Trigonal CaMn2Se3 from first principles

This crystal was derived from CaMn2Te3 (P-3m1) by replacing Te by Se.

How was it computed?
PBEsol: plane-wave DFT (GPAW), gave the structure
PET-OMat-S: machine-learned potential, relaxed for itself
r2SCAN: meta-GGA DFT (VASP), relaxed for itself

Computing times, on virtual CPUs of a shared server
Method | k-points | One run
PBEsol (GPAW) | 11×11×4 | 3.5 min on 2 CPUs
r2SCAN (VASP) | 11×11×4 | not given
HSE06 (VASP) | 6×6×2 | not given
PET-OMat-S | n/a | under 1 s on 1 CPU
One run is the wall time to compute the 6-atom cell from scratch, at fixed geometry with those k-points, plus any analysis of its bands, orbitals and charges, which differs between methods.

The formation energy's elemental references include antiferromagnetic fcc Mn. Bulk CaMn2Se3 was computed with parallel spins. At its relaxed geometry under PBEsol, one antiparallel start ends about 95 meV per magnetic atom lower, so the moment, gap and stability given are not the ground state's.

Where are the atoms?
data_CaMn2Se3
_symmetry_space_group_name_H-M 'P-3m1'
_symmetry_Int_Tables_number 164
_cell_length_a 3.904
_cell_length_b 3.904
_cell_length_c 9.52
_cell_angle_alpha 90
_cell_angle_beta 90
_cell_angle_gamma 120
loop_
_atom_site_label
_atom_site_fract_x
_atom_site_fract_y
_atom_site_fract_z
Ca1 0 0 0
Mn1 0.3333 0.6667 0.3415
Se1 0.6667 0.3333 0.1901
Se2 0 0 0.5

What does the calculation predict?
Band gap (eV): PBEsol gives 0.00, r2SCAN gives 0.68
Formation energy (eV/atom): PBEsol gives −0.770, PET-OMat-S gives −0.894, r2SCAN gives −1.339
Spin moment per atom (μB): PBEsol gives 1.61, r2SCAN gives 1.67
Volume per atom (Å³): PBEsol gives 20.95, PET-OMat-S gives 22.32, r2SCAN gives 22.10
Bulk modulus (GPa): PET-OMat-S gives 59

It has no band gap in PBEsol, and the states at the Fermi level are mainly Mn d and Se p.

What is known of its stability?
At 0 K, PET-OMat-S finds no imaginary vibration in a supercell of 24 atoms.